Relaxed structures: AlN

One point defect at a time was put into AlN: N vacancy; Al vacancy; H interstitial. The perfect cell has 32 atoms. Its lattice was held, and the atoms relaxed.

A neutral N vacancy in AlN (F-43m), 32-atom cell, spin-polarized, relaxed in PBEsol (VASP):
{"group": "I-43m", "cell": {"a": 8.755}, "sites": [["Al", "8c", 0.1265, 0.1265, 0.1265], ["Al", "24g", 0.1243, 0.1243, 0.6249], ["N", "6b", 0, 0, 0.5], ["N", "24g", 0.0002, 0.2497, 0.7503]]}

A neutral Al vacancy in AlN (F-43m), 32-atom cell, spin-polarized, relaxed in PBEsol (VASP):
{"group": "I-43m", "cell": {"a": 8.755}, "sites": [["Al", "6b", 0, 0, 0.5], ["Al", "24g", 0.0033, 0.2507, 0.2507], ["N", "8c", 0.1385, 0.1385, 0.8615], ["N", "24g", 0.1241, 0.3751, 0.6249]]}

A neutral H interstitial in AlN (F-43m), 32-atom cell, spin-polarized, relaxed in PBEsol (VASP):
{"group": "R3m", "cell": {"a": 12.382, "c": 7.582}, "sites": [["Al", "3a", 0, 0, 0.2562], ["Al", "9b", 0.0001, 0.5001, 0.2548], ["Al", "9b", 0.0901, 0.1802, 0.9215], ["Al", "9b", 0.167, 0.0835, 0.5868], ["Al", "18c", 0.0012, 0.2504, 0.2559], ["H", "3a", 0, 0, 0.849], ["N", "3a", 0, 0, 0.9889], ["N", "9b", 0.0829, 0.1659, 0.6731], ["N", "9b", 0.1657, 0.0828, 0.3354], ["N", "9b", 0.1669, 0.3339, 0.3387], ["N", "18c", 0.082, 0.4147, 0.6733]]}
